Crystal record: Sn2SiGeSe6 (R3)

This crystal was built from SnGeO3 (R-3) by replacing O by Se, then replacing 50% of the Ge by Si in an ordered pattern.

Method
We optimised the atoms and lattice with plane-wave PBEsol in our DFT code, keeping the symmetry. For comparison we relaxed it with the machine-learned potential MACE-MPA-0.

Computing times, on virtual CPUs of a shared AMD EPYC server
Method | k-points | One run
PBEsol (our DFT code) | 6×6×6 | 85 s on 1 CPU
HSE06 (VASP) | 6×6×6 | not given
MACE-MPA-0 | n/a | under 1 s on 1 CPU
One run is the wall time to compute the 10-atom cell from scratch, at fixed geometry with those k-points, plus any analysis of its bands, orbitals and charges, which differs between methods. HSE06 (VASP) takes its exact exchange from every second k-point along each axis.

The density of states is a broadened average over interpolated bands, and can be 20% or more from the value at the Fermi level itself.

Properties
Property | PBEsol | MACE-MPA-0
Formation energy (eV/atom) | −0.230 | −0.229
Volume per atom (Å³) | 24.09 | 25.49
Bulk modulus (GPa) | 50 | 47
Density of states within 0.4 eV of E_F (states/eV per atom) | 0.40 | n/a
Shear modulus (GPa) | 16 | 14
Debye temperature from elasticity (K) | 197 | 188

It has no band gap in PBEsol, and the states at the Fermi level are mainly Se p. r2SCAN in our DFT code has no result, as it relaxes the crystal to another structure. r2SCAN in the program GPAW has no result, as it relaxes the crystal to another structure.

Stability
At 0 K, PBEsol finds no imaginary vibration at the zone centre. Its PBEsol energy of mixing from SnGeSe3 and SnSiSe3 in the R-3 structure is +7 meV/atom.

Structure
The crystal is trigonal (R3). Its primitive cell in extended XYZ format, in Å:
10
Lattice="-3.3016 5.7185 0 3.3016 5.7185 0 -3.3016 -1.9062 -6.3806" pbc="T T T"
Se -0.7 5.876 -1.534
Se -2.555 3.852 -4.838
Se -1.165 9.106 -1.534
Se -1.99 0.287 -4.838
Se -1.437 2.174 -1.534
Se -2.058 7.299 -4.838
Si -3.302 5.719 -6.245
Ge 0 3.812 -0.162
Sn -3.302 5.719 -2.636
Sn 0 3.812 -3.744